Relaxed structures from a DFT study of interstitial Ni in C (Fd-3m)

They can include metastable forms and reference structures, such as a clean host or a free molecule. Learned potentials proposed many of the starting structures, and made any amorphous part.

A periodic cell (C128Ni), relaxed in r2SCAN with forces of up to 0.20 eV/Å left:
129
Lattice="7.1195 -7.1195 0 7.1195 0 7.1195 0 -7.1195 7.1195" pbc="T T T"
C 3.116 -2.235 1.331
C 1.329 -0.46 1.347
C 6.664 -5.804 1.36
C 4.878 -4.016 1.352
C 7.561 -8.449 2.219
C 5.773 -6.683 2.24
C 3.999 -4.897 2.228
C 2.224 -3.116 2.214
C 6.671 -7.565 3.119
C 4.887 -5.789 3.124
C 8.447 -5.792 3.122
C 3.133 -4.006 3.099
C 6.667 -4.012 3.124
C 1.366 -2.174 3.071
C 4.893 -2.23 3.121
C 3.116 -0.444 3.121
C 5.787 -8.448 4.011
C 9.366 -8.428 4
C 3.995 -6.676 4.014
C 7.558 -6.676 4.012
C 2.259 -4.864 3.992
C 5.777 -4.9 4.013
C 4.006 -3.113 4.008
C 7.755 -10.011 4.068
Ni 6.956 -11.427 4.607
C 1.529 -3.847 4.828
C 6.716 -9.266 4.921
C 4.891 -7.566 4.899
C 8.46 -7.553 4.904
C 3.112 -5.781 4.901
C 6.668 -5.79 4.901
C 10.222 -5.792 4.894
C 4.89 -4.008 4.9
C 8.445 -4.012 4.901
C 3.137 -2.204 4.908
C 6.666 -2.235 4.903
C 4.878 -0.462 4.907
C 5.776 -10.241 5.792
C 9.388 -10.211 5.824
C 4.002 -8.465 5.786
C 11.122 -8.453 5.792
C 7.565 -8.421 5.818
C 2.234 -6.69 5.797
C 5.777 -6.679 5.792
C 9.339 -6.672 5.791
C 3.999 -4.897 5.791
C 7.555 -4.901 5.791
C 5.775 -3.122 5.792
C 7.499 -12.225 6.026
C 4.891 -9.357 6.676
C 8.451 -9.346 6.692
C 3.121 -7.579 6.677
C 6.673 -7.56 6.691
C 10.224 -7.568 6.685
C 1.381 -5.831 6.741
C 4.886 -5.791 6.675
C 8.446 -5.791 6.68
C 11.996 -5.795 6.684
C 3.118 -4.007 6.69
C 6.665 -4.012 6.677
C 10.225 -4.013 6.676
C 4.887 -2.23 6.682
C 8.447 -2.237 6.683
C 6.661 -0.483 6.709
C 6.649 -11.181 6.768
C 7.566 -13.831 7.604
C 5.747 -12.032 7.61
C 9.35 -12.026 7.584
C 7.558 -10.251 7.584
C 3.999 -10.245 7.565
C 11.108 -10.24 7.564
C 2.222 -8.465 7.568
C 5.78 -8.468 7.566
C 9.332 -8.456 7.582
C 12.894 -8.468 7.578
C 4 -6.687 7.567
C 7.551 -6.684 7.568
C 11.105 -6.677 7.576
C 5.768 -4.903 7.559
C 9.33 -4.898 7.568
C 7.552 -3.122 7.569
C 6.66 -5.815 8.435
C 4.861 -4.003 8.43
C 8.449 -11.136 8.468
C 6.668 -9.355 8.464
C 10.225 -9.346 8.464
C 4.892 -7.585 8.452
C 8.443 -7.566 8.468
C 12.003 -7.568 8.463
C 3.102 -5.793 8.452
C 10.218 -5.786 8.465
C 8.438 -4.013 8.456
C 6.663 -2.221 8.451
C 9.336 -13.802 9.349
C 11.081 -12.029 9.319
C 9.327 -10.238 9.348
C 12.866 -10.206 9.298
C 4 -8.463 9.347
C 5.769 -6.7 9.343
C 7.516 -4.921 9.304
C 7.554 -12.024 9.357
C 5.775 -10.242 9.354
C 7.553 -8.462 9.355
C 11.11 -8.449 9.355
C 9.323 -6.67 9.361
C 6.501 -4.084 10.04
C 10.209 -11.126 10.228
C 8.444 -9.35 10.243
C 12.004 -9.338 10.236
C 10.22 -7.562 10.245
C 4.828 -5.841 10.2
C 6.669 -7.576 10.25
C 8.428 -5.775 10.258
C 12.657 -11.957 10.923
C 11.105 -13.814 11.125
C 9.329 -12.019 11.126
C 7.554 -10.241 11.132
C 11.074 -10.21 11.119
C 5.775 -8.462 11.133
C 9.339 -8.465 11.136
C 7.576 -6.727 11.171
C 11.921 -11.108 11.969
C 10.216 -9.341 12.016
C 8.471 -7.598 12.028
C 6.746 -5.995 12.193
C 12.864 -13.852 12.94
C 11.104 -12.021 12.897
C 9.332 -10.241 12.909
C 7.557 -8.475 12.918

A periodic cell (C128Ni, charge +2, net moment 2 μB), relaxed in r2SCAN with forces of up to 0.27 eV/Å left:
129
Lattice="7.1195 -7.1195 0 7.1195 0 7.1195 0 -7.1195 7.1195" pbc="T T T"
C 6.656 -5.799 1.34
C 4.885 -4.02 1.343
C 3.104 -2.251 1.331
C 1.3 -0.486 1.316
C 7.548 -8.473 2.238
C 5.771 -6.686 2.237
C 3.994 -4.907 2.235
C 2.217 -3.131 2.235
C 6.655 -7.583 3.125
C 4.883 -5.796 3.125
C 8.339 -5.802 3.123
C 3.107 -4.02 3.124
C 6.655 -4.009 3.128
C 4.901 -2.261 3.119
C 1.325 -2.244 3.125
C 3.151 -0.597 3.113
C 7.557 -10.248 4.014
C 5.774 -8.466 4.016
C 9.341 -8.491 4.023
C 3.994 -6.686 4.014
C 7.53 -6.695 4.025
C 2.216 -4.907 4.013
C 5.769 -4.906 4.015
C 3.997 -3.134 4.014
C 6.667 -9.358 4.901
C 4.884 -7.576 4.902
C 8.448 -7.572 4.904
C 3.106 -5.796 4.901
C 6.651 -5.792 4.913
C 1.327 -4.019 4.902
C 4.884 -4.017 4.905
C 3.112 -2.248 4.913
C 6.664 -2.234 4.913
C 8.357 -3.93 4.961
C 4.944 -0.515 4.964
C 10.073 -5.648 5.108
C 7.557 -12.026 5.793
C 5.775 -10.25 5.789
C 9.334 -10.247 5.791
C 3.995 -8.465 5.792
C 7.557 -8.468 5.789
C 11.115 -8.482 5.812
C 2.216 -6.686 5.789
C 5.772 -6.688 5.792
C 9.312 -6.686 5.833
C 3.994 -4.906 5.789
C 7.522 -4.896 5.821
C 5.769 -3.125 5.798
C 6.664 -11.139 6.68
C 4.886 -9.36 6.677
C 8.447 -9.356 6.681
C 3.105 -7.58 6.674
C 6.668 -7.577 6.677
C 10.227 -7.575 6.693
C 1.32 -5.797 6.673
C 4.889 -5.795 6.674
C 8.418 -5.787 6.713
C 12.004 -5.799 6.693
C 3.106 -4.01 6.673
C 6.653 -4.008 6.696
C 10.214 -3.992 6.711
C 4.886 -2.237 6.691
C 8.439 -2.224 6.695
C 6.667 -0.456 6.691
C 9.32 -12.012 7.543
C 4.002 -6.692 7.548
C 7.545 -13.803 7.565
C 5.774 -12.026 7.573
C 3.998 -10.246 7.573
C 7.552 -10.245 7.568
C 11.112 -10.235 7.564
C 2.214 -8.472 7.565
C 5.781 -8.474 7.558
C 9.334 -8.465 7.572
C 12.894 -8.464 7.581
C 7.553 -6.689 7.574
C 11.113 -6.686 7.58
C 5.782 -4.907 7.565
C 9.329 -4.902 7.588
C 7.552 -3.123 7.582
C 4.897 -7.586 8.444
C 3.101 -5.787 8.373
C 4.916 -3.99 8.436
C 8.442 -11.133 8.457
C 6.668 -9.359 8.458
C 10.226 -9.346 8.458
C 8.449 -7.576 8.462
C 12.003 -7.575 8.467
C 6.681 -5.795 8.451
C 10.224 -5.795 8.469
C 8.443 -4.014 8.472
C 6.664 -2.236 8.469
C 11.148 -11.951 9.244
C 9.267 -13.846 9.251
C 7.533 -12.01 9.348
C 5.779 -10.255 9.346
C 9.319 -10.223 9.345
C 4.022 -8.518 9.312
C 7.564 -8.471 9.346
C 5.829 -6.713 9.31
C 12.903 -10.239 9.357
C 11.114 -8.462 9.355
C 9.335 -6.686 9.354
C 7.559 -4.909 9.355
C 10.232 -11.031 10.234
C 8.438 -9.346 10.246
C 12.012 -9.347 10.244
C 6.691 -7.592 10.237
C 10.225 -7.574 10.244
C 5.03 -5.854 10.242
C 8.449 -5.797 10.244
C 6.673 -4.016 10.244
Ni 10.271 -12.957 10.474
C 12.921 -12.035 11.143
C 7.526 -10.217 11.139
C 11.123 -10.223 11.142
C 5.811 -8.502 11.127
C 9.334 -8.461 11.134
C 4.271 -6.947 11.057
C 7.564 -6.69 11.133
C 9.192 -11.893 11.29
C 12.001 -11.141 12.021
C 10.221 -9.345 12.031
C 8.448 -7.576 12.024
C 6.68 -5.803 12.033
C 12.912 -13.806 12.932
C 9.323 -10.215 12.938
C 7.554 -8.46 12.917
C 11.114 -12.005 12.95

A periodic cell (C280Ni, charge +2), relaxed in r2SCAN with forces of up to 0.14 eV/Å left:
281
Lattice="0 -7.1195 10.6792 -7.1195 -10.6792 0 10.6792 0 -7.1195" pbc="T T T"
C 4.025 -10.23 -6.65
C 9.341 -1.342 -6.666
C 3.124 -9.338 -5.761
C 4.895 -7.562 -5.782
C 6.675 -5.784 -5.787
C 8.455 -4.006 -5.786
C 8.455 -0.45 -5.77
C 2.225 -10.233 -4.884
C 4.009 -8.45 -4.884
C 5.784 -6.673 -4.898
C 7.565 -4.896 -4.899
C 5.787 -3.113 -4.897
C 9.344 -3.117 -4.895
C 7.564 -1.337 -4.889
C 3.114 -11.125 -4
C 1.333 -9.342 -3.997
C 4.893 -9.345 -4.004
C 3.111 -7.56 -4.001
C 6.673 -7.57 -4.015
C 4.891 -5.784 -4.011
C 6.675 -4.006 -4.01
C 4.898 -2.225 -4.003
C 8.454 -2.227 -4.004
C 6.674 -0.445 -3.999
C 2.223 -12.014 -3.115
C 0.443 -10.233 -3.111
C 4.002 -10.235 -3.113
C 2.222 -8.453 -3.111
C 5.782 -8.458 -3.123
C 0.445 -6.671 -3.106
C 3.998 -6.674 -3.121
C 7.565 -6.685 -3.135
C 2.231 -4.893 -3.109
C 5.779 -4.897 -3.126
C 4.01 -3.115 -3.113
C 7.564 -3.117 -3.118
C 5.785 -1.336 -3.112
C 6.66 -5.794 -2.25
C 3.113 -12.903 -2.228
C -2.223 -11.124 -2.222
C 1.333 -11.123 -2.225
C 4.889 -11.129 -2.227
C -0.446 -9.343 -2.221
C 3.109 -9.346 -2.225
C 1.334 -7.563 -2.221
C 4.876 -7.568 -2.242
C -0.444 -5.784 -2.22
C 3.116 -5.786 -2.223
C 1.344 -4.01 -2.22
C 4.897 -4.008 -2.225
C 8.455 -4.009 -2.237
C 3.122 -2.227 -2.222
C 6.676 -2.227 -2.224
C 5.758 -6.682 -1.368
C 7.554 -4.914 -1.372
C 2.221 -13.79 -1.343
C 0.443 -12.011 -1.338
C 4.001 -12.015 -1.335
C -1.335 -10.233 -1.334
C 2.221 -10.235 -1.335
C 5.779 -10.243 -1.34
C -3.114 -8.453 -1.332
C 0.444 -8.454 -1.333
C 3.995 -8.458 -1.34
C -1.334 -6.674 -1.332
C 2.224 -6.674 -1.333
C 0.448 -4.896 -1.332
C 4.005 -4.895 -1.334
C 2.231 -3.118 -1.333
C 5.788 -3.12 -1.333
C 4.008 -1.335 -1.334
C 8.448 -5.863 -0.605
C 3.137 -14.665 -0.466
C 1.333 -12.894 -0.45
C 4.876 -9.359 -0.45
C 6.585 -7.622 -0.512
C 4.897 -12.9 -0.445
C -4.002 -11.125 -0.443
C -0.446 -11.122 -0.445
C 3.109 -11.126 -0.446
C -2.224 -9.343 -0.445
C 1.334 -9.344 -0.445
C -4.003 -7.563 -0.443
C -0.444 -7.564 -0.445
C 3.111 -7.566 -0.447
C -2.224 -5.785 -0.445
C 1.336 -5.785 -0.444
C 4.886 -5.789 -0.443
C -0.443 -4.009 -0.443
C 3.116 -4.005 -0.442
C 6.681 -4.011 -0.439
C 1.343 -2.231 -0.441
C 4.895 -2.225 -0.443
C 7.671 -7.005 0.103
C 0.437 -13.769 0.442
C 4.015 -13.78 0.448
C -1.34 -12.008 0.445
C 2.222 -12.01 0.445
C 5.784 -12.015 0.445
C -3.115 -10.232 0.444
C 0.445 -10.233 0.443
C 3.995 -10.241 0.443
C -1.334 -8.454 0.443
C 2.224 -8.455 0.443
C 5.758 -8.482 0.436
C -3.114 -6.673 0.444
C 0.446 -6.675 0.444
C 4 -6.675 0.444
C -1.334 -4.896 0.445
C 2.224 -4.894 0.445
C 5.766 -4.885 0.448
C 9.418 -4.824 0.429
C 0.446 -3.117 0.446
C 3.997 -3.106 0.446
C 2.226 -1.333 0.448
C -4.889 -8.449 0.45
C 8.408 -7.759 1.214
C -4.01 -12.9 1.338
C -0.456 -12.886 1.341
C 3.119 -12.89 1.34
C -5.777 -11.125 1.346
C -2.228 -11.121 1.332
C 1.334 -11.119 1.336
C 4.889 -11.128 1.335
C 6.653 -9.372 1.325
C -4.003 -9.345 1.334
C -0.443 -9.344 1.331
C 3.113 -9.344 1.333
C -2.223 -7.566 1.33
C 1.337 -7.565 1.331
C 4.885 -7.56 1.331
Ni 8.216 -5.945 1.283
C -0.443 -5.786 1.332
C 3.111 -5.782 1.335
C 10.302 -5.777 1.345
C 1.334 -4.005 1.335
C -0.445 -2.229 1.338
C 1.328 -14.582 1.352
C 4.867 -3.976 1.356
C 6.489 -5.611 1.514
C 4.029 -15.55 2.248
C -1.359 -13.759 2.243
C 2.229 -13.758 2.247
C -6.676 -12.014 2.228
C -3.123 -12.007 2.225
C 0.443 -12.002 2.23
C 4.006 -12.008 2.227
C -4.893 -10.232 2.228
C -1.334 -10.236 2.218
C 2.226 -10.231 2.225
C 5.775 -10.245 2.221
C -3.113 -8.457 2.217
C 0.45 -8.456 2.218
C 4.004 -8.453 2.224
C 7.546 -8.498 2.201
C -1.332 -6.677 2.217
C 2.229 -6.675 2.221
C 5.759 -6.665 2.244
C 0.447 -4.896 2.221
C 3.992 -4.887 2.233
C 2.22 -3.113 2.226
C 0.351 -15.422 2.354
C 9.471 -6.655 2.351
C 3.115 -14.67 3.13
C -5.789 -12.905 3.116
C -2.241 -12.885 3.123
C 1.332 -12.878 3.135
C 4.896 -12.899 3.118
C -4.01 -11.127 3.111
C -0.446 -11.118 3.116
C 3.117 -11.117 3.118
C 6.674 -11.126 3.114
C -2.223 -9.353 3.101
C 8.456 -9.354 3.111
C 1.339 -9.343 3.113
C 4.897 -9.341 3.112
C -0.437 -7.568 3.101
C 3.116 -7.562 3.115
C 6.682 -7.555 3.11
C -2.222 -5.788 3.105
C 1.342 -5.785 3.106
C -0.444 -4.006 3.11
C 3.106 -3.997 3.122
C 1.346 -16.438 3.241
C -0.494 -14.595 3.204
C 4.863 -5.764 3.152
C -1.358 -15.555 4.042
C -3.123 -13.788 4.012
C 4.007 -13.784 4.013
C -4.899 -12.016 4.005
C -1.337 -12.007 4.009
C 2.227 -11.999 4.014
C 5.786 -12.011 4.005
C -3.113 -10.246 3.991
C 0.451 -10.233 4.003
C 4.009 -10.229 4.005
C 7.565 -10.237 4.004
C -1.324 -8.471 3.979
C 2.231 -8.455 4.002
C 5.789 -8.45 4.002
C 0.463 -6.68 3.986
C 3.996 -6.673 4.018
C 7.561 -6.674 4.035
C -1.329 -4.899 3.993
C 2.225 -4.895 4.005
C 0.443 -3.117 4.003
C 2.235 -15.542 4.056
C 0.438 -13.749 4.05
C -0.456 -16.456 4.917
C -2.241 -14.672 4.92
C 1.331 -14.659 4.926
C -4.01 -12.903 4.898
C -0.448 -12.88 4.923
C 3.115 -12.895 4.901
C -2.226 -11.132 4.888
C 1.339 -11.116 4.903
C 4.897 -11.12 4.894
C -4.014 -9.367 4.87
C -0.439 -9.351 4.887
C 3.121 -9.341 4.895
C 6.678 -9.342 4.893
C -2.212 -7.591 4.851
C 1.345 -7.566 4.888
C 4.896 -7.561 4.899
C -0.419 -5.79 4.865
C 3.11 -5.78 4.904
C 1.338 -4.003 4.892
C -3.092 -8.51 5.727
C -1.281 -6.708 5.711
C -3.122 -15.57 5.799
C 0.441 -15.566 5.801
C -4.896 -13.794 5.787
C -1.339 -13.785 5.801
C 2.224 -13.78 5.8
C -3.116 -12.018 5.784
C 0.449 -12.002 5.8
C 4.006 -12.009 5.784
C -1.325 -10.256 5.769
C 2.234 -10.231 5.787
C 0.464 -8.464 5.774
C 4.01 -8.454 5.787
C 2.229 -6.677 5.786
C 5.78 -6.672 5.796
C 0.458 -4.897 5.773
C -2.214 -9.388 6.644
C -2.228 -16.461 6.684
C -4.008 -14.681 6.683
C -0.448 -14.678 6.688
C -2.228 -12.902 6.683
C 1.337 -12.897 6.687
C -4.008 -11.133 6.67
C -0.438 -11.126 6.681
C 3.12 -11.123 6.678
C 1.347 -9.348 6.675
C -0.425 -7.581 6.656
C 3.12 -7.564 6.677
C 1.342 -5.784 6.672
C -1.281 -8.526 7.528
C -3.114 -17.354 7.57
C -4.893 -15.572 7.57
C -1.337 -15.572 7.572
C -3.116 -13.792 7.571
C -1.333 -12.015 7.569
C -3.117 -10.252 7.554
C 0.463 -10.245 7.567
C 2.235 -8.458 7.566
C 0.462 -6.683 7.563
C -4.003 -16.463 8.458
C -5.777 -14.674 8.458
C -2.226 -14.682 8.46
C -4.004 -12.902 8.457
C -2.223 -11.129 8.454
C -0.419 -9.368 8.455
C 1.347 -7.571 8.457
C -4.889 -17.354 9.348
C -4.89 -13.787 9.35
C -3.114 -12.014 9.346
C -1.329 -10.242 9.344
C 0.463 -8.467 9.346
C -5.773 -16.463 10.245
C -0.412 -7.589 10.264

A periodic cell (C280Ni, charge +2), relaxed in r2SCAN:
281
Lattice="0 -7.1195 10.6792 -7.1195 -10.6792 0 10.6792 0 -7.1195" pbc="T T T"
C 4.005 -10.23 -6.666
C 9.344 -1.332 -6.675
C 3.109 -9.34 -5.777
C 4.888 -7.56 -5.783
C 6.672 -5.784 -5.788
C 8.456 -4.004 -5.788
C 8.451 -0.443 -5.781
C 2.221 -10.234 -4.891
C 3.999 -8.452 -4.893
C 5.775 -6.674 -4.902
C 7.563 -4.895 -4.901
C 5.794 -3.118 -4.897
C 9.344 -3.115 -4.897
C 7.568 -1.337 -4.893
C 3.112 -11.125 -4.005
C 1.333 -9.343 -4.001
C 4.885 -9.347 -4.007
C 3.11 -7.563 -4.003
C 6.652 -7.57 -4.023
C 4.889 -5.786 -4.008
C 6.677 -4.009 -4.007
C 4.911 -2.232 -4.006
C 8.456 -2.227 -4.004
C 6.68 -0.446 -4.003
C 2.223 -12.015 -3.115
C 0.447 -10.234 -3.113
C 3.998 -10.237 -3.115
C 2.222 -8.454 -3.113
C 5.77 -8.459 -3.122
C 0.446 -6.671 -3.111
C 3.999 -6.675 -3.116
C 7.53 -6.682 -3.147
C 2.225 -4.894 -3.114
C 5.78 -4.898 -3.121
C 4.021 -3.125 -3.117
C 7.566 -3.119 -3.115
C 5.795 -1.339 -3.114
C 3.113 -12.903 -2.226
C -2.209 -11.127 -2.221
C 1.335 -11.124 -2.224
C 4.886 -11.13 -2.226
C -0.44 -9.343 -2.223
C 3.11 -9.346 -2.225
C 1.334 -7.563 -2.224
C 4.883 -7.568 -2.229
C -0.442 -5.781 -2.223
C 3.112 -5.785 -2.225
C 6.654 -5.792 -2.237
C 1.338 -4.005 -2.224
C 4.897 -4.011 -2.226
C 8.456 -4.01 -2.223
C 3.142 -2.243 -2.223
C 6.678 -2.227 -2.223
C 2.217 -13.784 -1.334
C 0.444 -12.011 -1.335
C 4 -12.016 -1.334
C -4.831 -10.219 -1.293
C -1.326 -10.232 -1.332
C 2.223 -10.235 -1.335
C 5.77 -10.243 -1.338
C 0.448 -8.453 -1.334
C 3.997 -8.457 -1.336
C 7.529 -8.476 -1.348
C -3.09 -8.445 -1.322
C -1.328 -6.67 -1.332
C 2.223 -6.674 -1.335
C 5.769 -6.678 -1.34
C 0.447 -4.892 -1.335
C 4.001 -4.895 -1.337
C 7.537 -4.888 -1.345
C 2.229 -3.116 -1.337
C 5.779 -3.114 -1.337
C 4.019 -1.337 -1.331
C 6.646 -7.577 -0.453
C 3.116 -14.627 -0.423
C 1.325 -12.895 -0.441
C 4.897 -12.899 -0.442
C -3.979 -11.125 -0.426
C -0.444 -11.122 -0.444
C 3.111 -11.124 -0.444
C -2.212 -9.342 -0.438
C 1.335 -9.344 -0.445
C 4.884 -9.35 -0.447
C -4 -7.562 -0.441
C -0.441 -7.562 -0.445
C 3.111 -7.565 -0.447
C -2.223 -5.782 -0.445
C 1.335 -5.784 -0.446
C 4.885 -5.785 -0.447
C 8.334 -5.785 -0.444
C -0.444 -4.003 -0.447
C 3.113 -4.005 -0.445
C 6.654 -3.996 -0.442
C 1.336 -2.222 -0.447
C 4.895 -2.225 -0.443
C -1.343 -12.007 0.446
C 2.221 -12.009 0.448
C 5.782 -12.015 0.447
C 0.446 -10.234 0.444
C 4 -10.236 0.445
C -1.328 -8.453 0.446
C 2.225 -8.456 0.443
C 5.771 -8.461 0.443
C -3.113 -6.671 0.445
C 0.447 -6.674 0.443
C 4 -6.677 0.443
C 7.524 -6.681 0.449
C -1.334 -4.893 0.443
C 2.223 -4.895 0.443
C 5.77 -4.892 0.445
C 0.445 -3.112 0.442
C 4 -3.113 0.444
C 2.226 -1.333 0.448
C 0.409 -13.765 0.45
C 4.012 -13.775 0.457
C -3.103 -10.23 0.456
C -4.891 -8.449 0.453
C 9.265 -4.75 0.544
C -4.008 -12.905 1.335
C -0.466 -12.889 1.337
C 3.111 -12.89 1.347
C -5.786 -11.124 1.337
C -2.226 -11.124 1.337
C 1.332 -11.121 1.336
C 4.892 -11.123 1.336
C -4.006 -9.344 1.337
C -0.443 -9.347 1.332
C 3.113 -9.345 1.334
C 6.666 -9.348 1.332
C -2.226 -7.566 1.331
C 1.336 -7.566 1.33
C 4.888 -7.566 1.333
C 8.436 -7.56 1.33
C -0.444 -5.784 1.331
C 3.113 -5.785 1.331
C 6.649 -5.779 1.343
C 1.334 -4.004 1.331
C 4.885 -4.001 1.335
C -0.445 -2.223 1.333
C 1.257 -14.612 1.381
C 10.075 -5.618 1.566
C -1.349 -13.789 2.226
C -6.677 -12.014 2.224
C -3.121 -12.014 2.225
C 0.437 -12.009 2.224
C 4.004 -12.007 2.231
C -4.899 -10.234 2.226
C -1.336 -10.24 2.218
C 2.225 -10.234 2.224
C 5.782 -10.235 2.225
C -3.121 -8.456 2.218
C 0.447 -8.46 2.217
C 4.004 -8.457 2.222
C 7.558 -8.454 2.223
C -1.336 -6.677 2.216
C 2.228 -6.677 2.218
C 5.777 -6.675 2.226
C 0.446 -4.896 2.22
C 4.002 -4.895 2.222
C 7.53 -4.883 2.246
C 2.222 -3.115 2.223
C 4.017 -15.548 2.271
C 2.211 -13.763 2.25
C 9.302 -6.656 2.279
C -0.465 -14.674 3.128
C -5.787 -12.905 3.113
C -2.234 -12.904 3.115
C 1.325 -12.886 3.13
C 4.894 -12.898 3.119
C -4.012 -11.129 3.112
C -0.451 -11.131 3.108
C 3.114 -11.12 3.119
C 6.676 -11.121 3.114
C -2.235 -9.36 3.097
C 1.336 -9.347 3.11
C 4.895 -9.344 3.114
C 8.456 -9.34 3.111
C -0.446 -7.575 3.099
C 3.119 -7.566 3.109
C 6.669 -7.563 3.116
C -2.233 -5.79 3.101
C 1.343 -5.787 3.103
C 4.896 -5.783 3.11
C -0.444 -4.005 3.109
C 3.115 -4.004 3.11
C 1.289 -16.451 3.159
C 3.1 -14.65 3.153
C -1.341 -15.571 4.01
C 2.212 -15.563 4.025
C -3.118 -13.795 4.005
C 0.438 -13.787 4.012
C 4.002 -13.777 4.019
C -4.9 -12.017 4.004
C -1.341 -12.018 4.001
C 2.223 -12.005 4.013
C 5.786 -12.01 4.004
C -3.124 -10.242 3.999
C 0.445 -10.247 3.99
C 4.008 -10.234 4.005
C 7.567 -10.232 4.002
C -1.346 -8.479 3.973
C 2.232 -8.459 3.999
C 5.789 -8.457 4.002
C 0.456 -6.687 3.982
C 4.023 -6.677 3.99
C 7.544 -6.672 4.024
C -1.341 -4.898 3.991
C 2.234 -4.899 3.997
C 0.444 -3.116 4.002
C -2.301 -7.61 4.821
C -0.441 -5.807 4.835
C -0.455 -16.46 4.907
C -2.222 -14.679 4.896
C 1.326 -14.675 4.908
C -4.007 -12.904 4.893
C -0.449 -12.9 4.898
C 3.111 -12.894 4.905
C -2.234 -11.135 4.888
C 1.334 -11.124 4.896
C 4.898 -11.123 4.895
C -4.028 -9.36 4.885
C -0.457 -9.38 4.86
C 3.122 -9.347 4.894
C 6.68 -9.344 4.893
C 1.346 -7.567 4.886
C 4.907 -7.566 4.89
C 3.151 -5.785 4.87
C 1.349 -3.999 4.887
C -1.408 -6.776 5.639
C 2.31 -6.691 5.743
C -3.097 -15.568 5.783
C 0.441 -15.571 5.792
C -4.887 -13.789 5.788
C -1.333 -13.79 5.787
C 2.221 -13.788 5.792
C -3.119 -12.017 5.783
C 0.444 -12.013 5.786
C 4.005 -12.011 5.787
C -1.347 -10.251 5.775
C 2.233 -10.241 5.783
C 0.461 -8.498 5.759
C 4.032 -8.467 5.777
C 5.788 -6.675 5.79
C 0.476 -4.885 5.771
C -0.601 -7.793 6.508
C -2.213 -16.461 6.677
C -3.97 -14.659 6.677
C -0.444 -14.679 6.679
C -2.217 -12.896 6.676
C 1.333 -12.901 6.679
C -4.018 -11.134 6.672
C -0.446 -11.126 6.672
C 3.12 -11.127 6.676
C -2.27 -9.385 6.663
C 1.348 -9.361 6.674
C 3.162 -7.581 6.664
C 1.531 -5.773 6.66
Ni -0.479 -6.146 7.039
C -1.376 -8.507 7.548
C -3.087 -17.355 7.569
C -1.326 -15.57 7.569
C -4.812 -15.534 7.583
C -3.095 -13.778 7.568
C -1.332 -12.01 7.565
C -3.136 -10.252 7.562
C 0.449 -10.238 7.562
C 2.29 -8.492 7.551
C 0.933 -6.7 7.585
C -0.444 -9.348 8.444
C -3.959 -16.452 8.473
C -5.777 -14.678 8.459
C -2.212 -14.676 8.458
C -4.001 -12.9 8.457
C -2.227 -11.124 8.453
C 1.437 -7.607 8.499
C -3.113 -12.012 9.346
C -1.334 -10.232 9.343
C 0.446 -8.445 9.337
C -4.89 -13.788 9.35
C -0.445 -7.553 10.24
C -5.775 -16.462 10.254
